SnSi5Ge6 (P-4m2)

The starting structure is that of SiGe (F-43m), with 1/6 of the Si replaced by Sn in one ordered arrangement.

How was it computed?
The geometry is from PBEsol (GPAW, 550 eV cutoff) under symmetry constraints. Values from the machine-learned potential PET-OMAD-S follow a separate relaxation.

Computing times, on virtual CPUs of a shared server
Method | k-points | One run
PBEsol (GPAW) | 8×8×2 | 2.9 min on 2 CPUs
PET-OMAD-S | n/a | 2 s on 1 CPU
One run is the wall time to compute the 12-atom cell from scratch, at fixed geometry with those k-points, plus any analysis of its bands, orbitals and charges, which differs between methods.

Where are the atoms?
The crystal is tetragonal (P-4m2). Its primitive cell in extended XYZ format, in Å:
12
Lattice="3.9881 0 0 0 3.9881 0 0 0 16.9689" pbc="T T T"
Si 0 0 14.225
Si 1.994 1.994 0
Si 0 0 2.744
Si 1.994 1.994 5.492
Si 1.994 1.994 11.477
Ge 1.994 0 15.597
Ge 0 1.994 1.372
Ge 1.994 0 4.117
Ge 0 1.994 6.846
Ge 1.994 0 10.123
Ge 0 1.994 12.852
Sn 0 0 8.484

Si has 4 Ge at 2.41 to 2.42 Å; Sn has 4 Ge at 2.58 Å.

What does the calculation predict?
Band gap (eV): PBEsol gives 0.19
Formation energy (eV/atom): PBEsol gives 0.048, PET-OMAD-S gives 0.035
Volume per atom (Å³): PBEsol gives 22.49, PET-OMAD-S gives 22.30
Bulk modulus (GPa): PET-OMAD-S gives 70

The PBEsol gap is so narrow that the bands may be crossed or inverted.

What is known of its stability?
At 0 K, PET-OMAD-S finds no imaginary vibration in a supercell of 48 atoms. In PBEsol it is unstable against its elements.